Relaxed structures: SrMg6Au4

One point defect at a time was put into SrMg6Au4: Mg vacancy (11-fold site); O interstitial. The perfect cell has 33 atoms. Its lattice was held, and the atoms relaxed.

SrMg6Au4 (P-6m2), relaxed in r2SCAN:
{"group": "P-6m2", "cell": {"a": 7.843, "c": 4.353}, "sites": [["Au", "1c", "1/3", "2/3", 0], ["Au", "3k", 0.4003, 0.2001, 0.5], ["Mg", "3j", 0.5341, 0.0683, 0], ["Mg", "3k", 0.2022, 0.4045, 0.5], ["Sr", "1a", 0, 0, 0]]}

SrMg6Au4 (P-6m2), relaxed in PBEsol:
{"group": "P-6m2", "cell": {"a": 7.808, "c": 4.338}, "sites": [["Au", "1c", "1/3", "2/3", 0], ["Au", "3k", 0.4042, 0.2021, 0.5], ["Mg", "3j", 0.5339, 0.0678, 0], ["Mg", "3k", 0.2011, 0.4022, 0.5], ["Sr", "1a", 0, 0, 0]]}

SrMg6Au4 (P-6m2), relaxed in r2SCAN+D3(BJ):
{"group": "P-6m2", "cell": {"a": 7.786, "c": 4.318}, "sites": [["Au", "1c", "1/3", "2/3", 0], ["Au", "3k", 0.4003, 0.2001, 0.5], ["Mg", "3j", 0.5342, 0.0683, 0], ["Mg", "3k", 0.2019, 0.4039, 0.5], ["Sr", "1a", 0, 0, 0]]}

A neutral Mg vacancy (11-fold site) in SrMg6Au4 (P-6m2), 33-atom cell, relaxed in r2SCAN:
32
Lattice="7.8425 0 4.3526 -3.9213 6.7918 4.3526 -3.9213 -6.7918 4.3526" pbc="T T T"
Sr 0.015 0.006 4.348
Mg -2.348 3.146 4.303
Mg 1.463 -3.594 4.352
Au 3.894 -2.271 4.359
Mg 3.944 0.46 4.402
Mg 2.349 3.176 4.401
Sr -3.918 6.776 4.357
Au 1.548 -5.405 6.523
Mg -3.851 -4.036 6.495
Mg -5.45 -1.362 6.522
Mg -2.36 -1.39 6.494
Mg 2.376 -1.391 6.536
Au 2.319 1.341 6.528
Au 5.568 1.313 6.529
Au -5.463 1.367 6.468
Au -2.388 1.362 6.535
Mg -0.029 2.753 6.525
Au -3.897 4.041 6.461
Au 3.919 4.113 6.529
Mg -1.542 5.418 6.529
Mg 1.523 5.44 6.532
Au -1.527 -5.438 6.597
Mg 3.945 -4.053 6.563
Au 0.006 -2.744 6.59
Mg 5.491 -1.439 6.562
Mg 1.571 -3.651 8.749
Au 3.918 -2.262 8.705
Au -3.929 -2.237 8.699
Sr -0.037 0.021 8.705
Mg -3.998 0.53 8.705
Mg 3.947 0.464 8.662
Mg 2.345 3.17 8.657

A neutral Mg vacancy (11-fold site) in SrMg6Au4 (P-6m2), 33-atom cell, relaxed in PBEsol:
32
Lattice="7.8075 0 4.3382 -3.9038 6.7615 4.3382 -3.9038 -6.7615 4.3382" pbc="T T T"
Mg 1.443 -3.577 4.338
Au -3.891 -2.261 4.338
Au 3.869 -2.263 4.345
Sr 0.014 0.01 4.336
Mg -2.333 3.135 4.293
Sr -3.905 6.744 4.34
Mg 3.926 0.453 4.384
Mg 2.333 3.163 4.388
Au -5.408 1.387 6.448
Au -3.888 3.989 6.44
Au 1.532 -5.374 6.504
Mg -3.833 -4.032 6.473
Mg 3.935 -4.049 6.542
Mg -2.333 -1.383 6.472
Mg 2.347 -1.382 6.52
Mg 5.48 -1.426 6.542
Mg -5.437 -1.342 6.494
Au 2.336 1.348 6.508
Au 5.517 1.323 6.507
Au -2.388 1.361 6.511
Mg -0.029 2.728 6.505
Au 3.904 4.064 6.507
Mg -1.556 5.406 6.507
Mg 1.527 5.422 6.51
Au -1.494 -5.389 6.574
Au -0.001 -2.771 6.567
Mg 3.928 0.456 8.637
Mg 2.331 3.159 8.626
Mg 1.569 -3.63 8.716
Au -3.913 -2.219 8.669
Sr -0.037 0.022 8.676
Mg -3.988 0.538 8.677

A neutral Mg vacancy (11-fold site) in SrMg6Au4 (P-6m2), 33-atom cell, relaxed in r2SCAN+D3(BJ):
32
Lattice="7.7863 0 4.3177 -3.8931 6.7431 4.3177 -3.8931 -6.7431 4.3177" pbc="T T T"
Mg 1.455 -3.571 4.316
Au -3.884 -2.253 4.318
Au 3.866 -2.254 4.324
Sr 0.012 0 4.315
Mg -2.334 3.125 4.278
Sr -3.887 6.733 4.321
Mg 3.913 0.459 4.358
Mg 2.332 3.152 4.364
Mg -3.831 -4.011 6.446
Mg -2.34 -1.383 6.443
Au -5.42 1.366 6.429
Au -3.879 4.01 6.423
Au -1.519 -5.389 6.53
Au 1.544 -5.37 6.469
Mg 3.921 -4.025 6.51
Au 0 -2.732 6.524
Mg 2.353 -1.381 6.485
Mg 5.452 -1.419 6.507
Mg -5.414 -1.348 6.468
Au -2.364 1.348 6.484
Au 2.309 1.331 6.477
Au 5.516 1.311 6.477
Mg -0.025 2.728 6.472
Au 3.895 4.078 6.476
Mg -1.537 5.383 6.477
Mg 1.518 5.4 6.481
Au -3.901 -2.22 8.63
Sr -0.036 0.021 8.635
Mg -3.966 0.526 8.637
Mg 3.916 0.459 8.599
Mg 2.329 3.148 8.589
Mg 1.56 -3.621 8.671

A neutral O interstitial in SrMg6Au4 (P-6m2), 33-atom cell, relaxed in r2SCAN:
34
Lattice="7.8425 0 4.3526 -3.9213 6.7918 4.3526 -3.9213 -6.7918 4.3526" pbc="T T T"
Mg -1.558 -3.606 4.346
Sr 0.002 -0.033 4.345
Mg 3.885 0.439 4.297
Mg -2.287 3.096 4.347
Sr -3.892 -6.773 4.367
Au -3.914 -2.294 4.381
O -0.459 2.291 4.352
Mg -0.049 2.668 6.298
Au 5.361 1.289 6.423
Au -1.568 -5.384 6.546
Mg 3.928 -4.044 6.523
Au 0.023 -2.738 6.534
Mg -2.351 -1.395 6.5
Mg 2.391 -1.4 6.525
Mg 5.479 -1.418 6.503
Mg -5.447 -1.343 6.528
Au 2.341 1.326 6.532
Au -5.511 1.366 6.516
Au -3.877 4.066 6.489
Mg -1.528 5.454 6.531
Au 1.61 -5.427 6.554
Au -2.486 1.323 6.61
Au 3.983 4.069 6.564
Mg 1.597 5.417 6.576
Mg -3.977 -4.114 6.763
Mg -1.513 -3.581 8.742
Mg 1.592 -3.637 8.729
Au -3.829 -1.962 8.719
Sr -0.007 0.006 8.692
Mg 3.888 0.419 8.701
Mg 2.375 3.137 8.671
Mg -2.334 3.175 8.693
Au 0.012 4.493 8.664
Mg -3.94 0.589 8.774

A neutral O interstitial in SrMg6Au4 (P-6m2), 33-atom cell, relaxed in PBEsol:
34
Lattice="7.8075 0 4.3382 -3.9038 6.7615 4.3382 -3.9038 -6.7615 4.3382" pbc="T T T"
Sr -3.88 -6.748 4.35
Mg -1.555 -3.585 4.328
Mg 1.575 -3.594 4.337
Sr 0.009 -0.032 4.332
Mg 3.865 0.432 4.293
O -0.38 2.281 4.335
Mg -2.245 3.077 4.327
Au -3.905 -2.285 4.369
Mg 2.339 3.171 4.372
Mg -0.039 2.648 6.316
Au 5.336 1.304 6.412
Au -1.528 -5.352 6.512
Au 1.572 -5.391 6.531
Mg 3.905 -4.041 6.503
Au 0.008 -2.747 6.521
Mg -2.336 -1.363 6.483
Mg 2.364 -1.386 6.511
Mg 5.467 -1.4 6.485
Mg -5.448 -1.336 6.504
Au 2.361 1.333 6.524
Au -5.471 1.37 6.494
Au -3.862 4.019 6.467
Au 3.949 4.014 6.536
Mg -1.537 5.433 6.507
Mg 1.596 5.403 6.547
Au -2.479 1.35 6.576
Mg -3.946 -4.106 6.698
Au 0.012 4.473 8.638
Mg 1.566 -3.619 8.694
Au -3.832 -1.96 8.686
Sr -0.011 0.003 8.665
Mg 3.884 0.421 8.678
Mg -3.923 0.584 8.726
Mg 2.366 3.128 8.652

A neutral O interstitial in SrMg6Au4 (P-6m2), 33-atom cell, relaxed in r2SCAN+D3(BJ):
34
Lattice="7.7863 0 4.3177 -3.8931 6.7431 4.3177 -3.8931 -6.7431 4.3177" pbc="T T T"
Sr -3.866 -6.729 4.332
Mg -1.547 -3.58 4.309
Au -3.89 -2.281 4.348
Sr 0.003 -0.035 4.311
Mg 3.855 0.435 4.269
O -0.416 2.291 4.317
Mg -2.259 3.074 4.308
Mg -0.045 2.651 6.271
Mg -2.333 -1.378 6.447
Au 5.336 1.28 6.377
Au -3.849 4.034 6.436
Au 1.594 -5.389 6.502
Au -1.553 -5.347 6.489
Mg 3.897 -4.02 6.471
Au 0.016 -2.717 6.486
Mg 2.37 -1.39 6.475
Mg 5.442 -1.409 6.453
Mg -5.418 -1.333 6.473
Au -2.456 1.319 6.549
Au 2.328 1.316 6.485
Au -5.474 1.356 6.462
Au 3.947 4.036 6.508
Mg -1.523 5.417 6.48
Mg 1.586 5.382 6.522
Mg -3.944 -4.084 6.684
Au -3.811 -1.944 8.647
Sr -0.01 0.002 8.622
Mg 3.868 0.417 8.633
Mg 2.36 3.115 8.604
Mg -2.321 3.154 8.627
Au 0.012 4.459 8.595
Mg -1.53 -3.567 8.672
Mg 1.569 -3.611 8.658
Mg -3.911 0.588 8.695
